Computed properties of Pb4HgS2Se3 (R3m)

This crystal was modelled from Cd4HgS2Se3 (R3m; itself made from CdSe by substitution) by replacing Cd by Pb.

We optimised the atoms and lattice with plane-wave HSE06 in our DFT code, keeping the symmetry. For comparison we relaxed it with r2SCAN (our DFT code) and the machine-learned potential PET-OMAD-S.

Computing times, on virtual CPUs of a shared AMD EPYC server
Method | k-points | One run
HSE06 (our DFT code) | 4×4×4 | 74 s on 4 CPUs
r2SCAN (our DFT code) | 7×7×7 | 4.3 min on 1 CPU
r2SCAN+rVV10 (our DFT code) | 7×7×7 | 71 s on 4 CPUs
DD-r2SCANH (our DFT code) | 4×4×4 | 74 s on 6 CPUs
PET-OMAD-S | n/a | under 1 s on 1 CPU
One run is the wall time to compute the 10-atom cell from scratch, at fixed geometry with those k-points, plus any analysis of its bands, orbitals and charges, which differs between methods. One run of DD-r2SCANH (our DFT code) leaves out the run for its permittivity. Semilocal runs correct the energies, forces and stresses of HSE06 (our DFT code) for a coarse k-mesh, and a single run's time leaves them out.

The cell's proportions changed by 24% as it relaxed. A machine-learned potential finds that this structure, once disturbed, distorts and gains at least 106 meV per atom. Spin-orbit coupling is left out of the properties listed below, though the crystal holds Hg and Pb. The formation energy's elemental references include the S8 molecule. The HSE06 k-mesh is coarse, which can put its gap about 0.05 eV off.

The crystal is trigonal (R3m). Its primitive cell in POSCAR format:
Pb4HgS2Se3
1.0
-4.2919 0 0
2.146 -3.7169 0
2.146 1.239 22.3331
S Se Pb Hg
2 3 4 1
Direct
0.7042 0.8521 0.5564
0.0933 0.0466 0.1399
0.2862 0.6431 0.9293
0.5099 0.2549 0.7648
0.8969 0.4484 0.3453
0.9955 0.9977 0.9932
0.4086 0.2043 0.6129
0.6068 0.8034 0.4103
0.7975 0.3988 0.1963
0.201 0.6005 0.8016

At 0 K, HSE06 finds a vibration that is very soft or unstable.

Band gap (eV): HSE06 gives 1.27, r2SCAN gives 0.93
Formation energy (eV/atom): HSE06 gives −0.374, r2SCAN gives −0.419, PET-OMAD-S gives −0.288
Volume per atom (Å³): HSE06 gives 35.63, r2SCAN gives 35.28, PET-OMAD-S gives 34.14
Harmonic-mean electron mass (m_e): r2SCAN gives 0.166

In HSE06 the gap is indirect. r2SCAN+rVV10 in our DFT code disagrees on the harmonic-mean electron mass, giving 0.740 m_e. vdW-DF2 typically makes a semiconductor's gap 1.0 eV too narrow. VdW-DF2 in the program VASP disagrees on the band gap, giving 0.24 eV.